Relaxed structures: Sn2ZnO3

Hydrostatic pressure was applied to Sn2ZnO3. The atoms and the lattice relaxed at each pressure.

Sn2ZnO3 (P4/nmm), unstable to distortion according to a learned potential, relaxed in r2SCAN+D3(BJ) (VASP):
{"group": "P4/nmm", "origin": 2, "cell": {"a": 3.87, "c": 13.443}, "sites": [["O", "2a", 0.25, 0.75, 0], ["O", "4f", 0.25, 0.75, 0.3251], ["Sn", "2c", 0.25, 0.25, 0.4095], ["Sn", "2c", 0.25, 0.25, 0.7584], ["Zn", "2c", 0.25, 0.25, 0.9683]]}

Sn2ZnO3 (P4/nmm), unstable to distortion according to a learned potential, relaxed in PBE+D3(BJ) (VASP):
{"group": "P4/nmm", "origin": 2, "cell": {"a": 3.909, "c": 13.428}, "sites": [["O", "2a", 0.25, 0.75, 0], ["O", "4f", 0.25, 0.75, 0.3255], ["Sn", "2c", 0.25, 0.25, 0.4112], ["Sn", "2c", 0.25, 0.25, 0.7583], ["Zn", "2c", 0.25, 0.25, 0.9662]]}

Sn2ZnO3 (P4/nmm), unstable to distortion according to a learned potential, relaxed in LDA (SIESTA):
{"group": "P4/nmm", "origin": 2, "cell": {"a": 3.862, "c": 13.266}, "sites": [["O", "2a", 0.25, 0.75, 0], ["O", "4f", 0.25, 0.75, 0.3262], ["Sn", "2c", 0.25, 0.25, 0.4129], ["Sn", "2c", 0.25, 0.25, 0.759], ["Zn", "2c", 0.25, 0.25, 0.9671]]}

Sn2ZnO3 (P4/nmm), at 0.5 GPa, relaxed in r2SCAN+D3(BJ) (VASP):
{"group": "P4/nmm", "origin": 2, "cell": {"a": 3.856, "c": 13.364}, "sites": [["O", "2a", 0.25, 0.75, 0], ["O", "4f", 0.25, 0.75, 0.3259], ["Sn", "2c", 0.25, 0.25, 0.4116], ["Sn", "2c", 0.25, 0.25, 0.7577], ["Zn", "2c", 0.25, 0.25, 0.9662]]}

Sn2ZnO3 (P4/nmm), at 0.5 GPa, relaxed in PBE+D3(BJ) (VASP):
{"group": "P4/nmm", "origin": 2, "cell": {"a": 3.897, "c": 13.343}, "sites": [["O", "2a", 0.25, 0.75, 0], ["O", "4f", 0.25, 0.75, 0.3263], ["Sn", "2c", 0.25, 0.25, 0.4131], ["Sn", "2c", 0.25, 0.25, 0.7576], ["Zn", "2c", 0.25, 0.25, 0.9649]]}

Sn2ZnO3 (P4/nmm), at 0.5 GPa, relaxed in LDA (SIESTA):
{"group": "P4/nmm", "origin": 2, "cell": {"a": 3.854, "c": 13.188}, "sites": [["O", "2a", 0.25, 0.75, 0], ["O", "4f", 0.25, 0.75, 0.3268], ["Sn", "2c", 0.25, 0.25, 0.4143], ["Sn", "2c", 0.25, 0.25, 0.7587], ["Zn", "2c", 0.25, 0.25, 0.9665]]}

Sn2ZnO3 (P4/nmm), at 1 GPa, relaxed in r2SCAN+D3(BJ) (VASP):
{"group": "P4/nmm", "origin": 2, "cell": {"a": 3.848, "c": 13.288}, "sites": [["O", "2a", 0.25, 0.75, 0], ["O", "4f", 0.25, 0.75, 0.3264], ["Sn", "2c", 0.25, 0.25, 0.4129], ["Sn", "2c", 0.25, 0.25, 0.7575], ["Zn", "2c", 0.25, 0.25, 0.9655]]}

Sn2ZnO3 (P4/nmm), at 1 GPa, relaxed in PBE+D3(BJ) (VASP):
{"group": "P4/nmm", "origin": 2, "cell": {"a": 3.888, "c": 13.265}, "sites": [["O", "2a", 0.25, 0.75, 0], ["O", "4f", 0.25, 0.75, 0.3269], ["Sn", "2c", 0.25, 0.25, 0.4146], ["Sn", "2c", 0.25, 0.25, 0.7573], ["Zn", "2c", 0.25, 0.25, 0.964]]}

Sn2ZnO3 (P4/nmm), at 1 GPa, relaxed in LDA (SIESTA):
{"group": "P4/nmm", "origin": 2, "cell": {"a": 3.847, "c": 13.118}, "sites": [["O", "2a", 0.25, 0.75, 0], ["O", "4f", 0.25, 0.75, 0.3273], ["Sn", "2c", 0.25, 0.25, 0.4155], ["Sn", "2c", 0.25, 0.25, 0.7585], ["Zn", "2c", 0.25, 0.25, 0.9658]]}

Sn2ZnO3 (P4/nmm), at 2 GPa, relaxed in r2SCAN+D3(BJ) (VASP):
{"group": "P4/nmm", "origin": 2, "cell": {"a": 3.83, "c": 13.155}, "sites": [["O", "2a", 0.25, 0.75, 0], ["O", "4f", 0.25, 0.75, 0.3274], ["Sn", "2c", 0.25, 0.25, 0.4157], ["Sn", "2c", 0.25, 0.25, 0.7567], ["Zn", "2c", 0.25, 0.25, 0.9635]]}

Sn2ZnO3 (P4/nmm), at 2 GPa, relaxed in PBE+D3(BJ) (VASP):
{"group": "P4/nmm", "origin": 2, "cell": {"a": 3.87, "c": 13.148}, "sites": [["O", "2a", 0.25, 0.75, 0], ["O", "4f", 0.25, 0.75, 0.3277], ["Sn", "2c", 0.25, 0.25, 0.4171], ["Sn", "2c", 0.25, 0.25, 0.7566], ["Zn", "2c", 0.25, 0.25, 0.9625]]}

Sn2ZnO3 (P4/nmm), at 2 GPa, relaxed in LDA (SIESTA):
{"group": "P4/nmm", "origin": 2, "cell": {"a": 3.833, "c": 13.007}, "sites": [["O", "2a", 0.25, 0.75, 0], ["O", "4f", 0.25, 0.75, 0.3281], ["Sn", "2c", 0.25, 0.25, 0.4175], ["Sn", "2c", 0.25, 0.25, 0.758], ["Zn", "2c", 0.25, 0.25, 0.9646]]}
